Tetragonal Rb2CaF2I2 from first principles

Rb2CaF2I2 was built from Rb2CaCl2I2 (I4/mmm) by replacing Cl by F.

The geometry is from r2SCAN (VASP, 520 eV cutoff) under symmetry constraints. Single-point runs followed with the hybrid HSE06 (Quantum ESPRESSO). Values from PBEsol (GPAW) follow a separate relaxation.

Computing times, on virtual CPUs of a shared Intel Xeon server
Method | k-points | One run
r2SCAN (VASP) | 5×5×5 | not given
r2SCAN (GPAW) | 5×5×5 | 20 min on 8 CPUs
PBEsol (GPAW) | 5×5×5 | 5.4 min on 2 CPUs
HSE06 (Quantum ESPRESSO) | 3×3×3 | not given
DD-r2SCANH (VASP) | 3×3×3 | not given
One run is the wall time to compute the 7-atom cell from scratch, at fixed geometry with those k-points, plus any analysis of its bands, orbitals and charges, which differs between methods. One run of DD-r2SCANH (VASP) leaves out the run for its permittivity.

Spin-orbit coupling is left out of the properties listed below, though the crystal holds I. The formation energy's elemental references include the I2 molecule.

Property | r2SCAN | HSE06 | PBEsol
Band gap (eV) | 4.75 | 5.22 | 4.01
Formation energy (eV/atom) | −2.714 | n/a | −2.491
Volume per atom (Å³) | 29.47 | n/a | 28.46
Bulk modulus (GPa) | 21 | n/a | 20
Harmonic-mean electron mass (m_e) | 0.364 | n/a | 0.334

In r2SCAN the gap is direct; the valence edge is mainly I p; the conduction edge is mainly I s and Rb s. The hybrid DD-r2SCANH in the program VASP disagrees on the band gap, giving 6.71 eV.

At 0 K, PBEsol finds no imaginary vibration at the zone centre.

The crystal is tetragonal (I4/mmm). Its primitive cell in JSON:
{"lattice_angstrom": [[0.0, -4.7433, 0.0], [-4.7433, 0.0, 0.0], [2.3716, -2.3716, -9.1687]], "species": ["F", "F", "Ca", "Rb", "Rb", "I", "I"], "fractional": [[0.5, 0.0, 0.0], [0.0, 0.5, 0.0], [0.0, 0.0, 0.0], [0.3872, 0.6128, 0.2255], [0.6128, 0.3872, 0.7745], [0.1707, 0.8293, 0.6587], [0.8293, 0.1707, 0.3413]]}